Relaxed structures: Ga2AlB3N6

In Ga2AlB3N6, every Al atom was replaced by Sc or In. Each began in the structure of Ga2AlB3N6, and the atoms and the lattice relaxed within its symmetry.

Ga2AlB3N6 (P-62m), unstable to distortion according to a learned potential, relaxed in rev-vdW-DF2 (VASP):
{"group": "P-62m", "cell": {"a": 5.052, "c": 6.85}, "sites": [["Al", "1a", 0, 0, 0], ["B", "1b", 0, 0, 0.5], ["B", "2d", "1/3", "2/3", 0.5], ["Ga", "2c", "1/3", "2/3", 0], ["N", "3f", 0, 0.6729, 0], ["N", "3g", 0, 0.3334, 0.5]]}

Ga2AlB3N6 (P-62m), unstable to distortion according to a learned potential, relaxed in r2SCAN+D3(BJ) (VASP):
{"group": "P-62m", "cell": {"a": 5.026, "c": 6.85}, "sites": [["Al", "1a", 0, 0, 0], ["B", "1b", 0, 0, 0.5], ["B", "2d", "1/3", "2/3", 0.5], ["Ga", "2c", "1/3", "2/3", 0], ["N", "3f", 0, 0.6734, 0], ["N", "3g", 0, 0.3334, 0.5]]}

Ga2ScB3N6 (P-62m), unstable to distortion according to a learned potential, relaxed in rev-vdW-DF2 (VASP) (doubtful: it relaxed to a cell whose proportions differ from the given one's by over 8%):
{"group": "P-62m", "cell": {"a": 5.218, "c": 6.776}, "sites": [["B", "1b", 0, 0, 0.5], ["B", "2d", "1/3", "2/3", 0.5], ["Ga", "2c", "1/3", "2/3", 0], ["N", "3f", 0, 0.648, 0], ["N", "3g", 0, 0.3318, 0.5], ["Sc", "1a", 0, 0, 0]]}

Ga2ScB3N6 (P-62m), unstable to distortion according to a learned potential, relaxed in r2SCAN+D3(BJ) (VASP):
{"group": "P-62m", "cell": {"a": 5.197, "c": 6.797}, "sites": [["B", "1b", 0, 0, 0.5], ["B", "2d", "1/3", "2/3", 0.5], ["Ga", "2c", "1/3", "2/3", 0], ["N", "3f", 0, 0.6473, 0], ["N", "3g", 0, 0.3317, 0.5], ["Sc", "1a", 0, 0, 0]]}

Ga2InB3N6 (P-62m), unstable to distortion according to a learned potential, relaxed in rev-vdW-DF2 (VASP) (doubtful: it relaxed to a cell whose proportions differ from the given one's by over 8%):
{"group": "P-62m", "cell": {"a": 5.246, "c": 6.794}, "sites": [["B", "1b", 0, 0, 0.5], ["B", "2d", "1/3", "2/3", 0.5], ["Ga", "2c", "1/3", "2/3", 0], ["In", "1a", 0, 0, 0], ["N", "3f", 0, 0.6418, 0], ["N", "3g", 0, 0.3327, 0.5]]}

Ga2InB3N6 (P-62m), unstable to distortion according to a learned potential, relaxed in r2SCAN+D3(BJ) (VASP):
{"group": "P-62m", "cell": {"a": 5.223, "c": 6.806}, "sites": [["B", "1b", 0, 0, 0.5], ["B", "2d", "1/3", "2/3", 0.5], ["Ga", "2c", "1/3", "2/3", 0], ["In", "1a", 0, 0, 0], ["N", "3f", 0, 0.6417, 0], ["N", "3g", 0, 0.3325, 0.5]]}

Ga2ScB3N6 (P-62m), held on the lattice of Ga2AlB3N6, relaxed in HSE06+D3 (VASP):
{"group": "P-62m", "cell": {"a": 5.01, "c": 7.269}, "sites": [["B", "1b", 0, 0, 0.5], ["B", "2d", "1/3", "2/3", 0.5], ["Ga", "2c", "1/3", "2/3", 0], ["N", "3f", 0, 0.6479, 0], ["N", "3g", 0, 0.3327, 0.5], ["Sc", "1a", 0, 0, 0]]}

Ga2ScB3N6 (P-62m), held on the lattice of Ga2AlB3N6, relaxed in rev-vdW-DF2 (VASP):
{"group": "P-62m", "cell": {"a": 5.052, "c": 6.85}, "sites": [["B", "1b", 0, 0, 0.5], ["B", "2d", "1/3", "2/3", 0.5], ["Ga", "2c", "1/3", "2/3", 0], ["N", "3f", 0, 0.6483, 0], ["N", "3g", 0, 0.3324, 0.5], ["Sc", "1a", 0, 0, 0]]}

Ga2ScB3N6 (P-62m), held on the lattice of Ga2AlB3N6, relaxed in r2SCAN+D3(BJ) (VASP):
{"group": "P-62m", "cell": {"a": 5.026, "c": 6.85}, "sites": [["B", "1b", 0, 0, 0.5], ["B", "2d", "1/3", "2/3", 0.5], ["Ga", "2c", "1/3", "2/3", 0], ["N", "3f", 0, 0.6478, 0], ["N", "3g", 0, 0.3324, 0.5], ["Sc", "1a", 0, 0, 0]]}
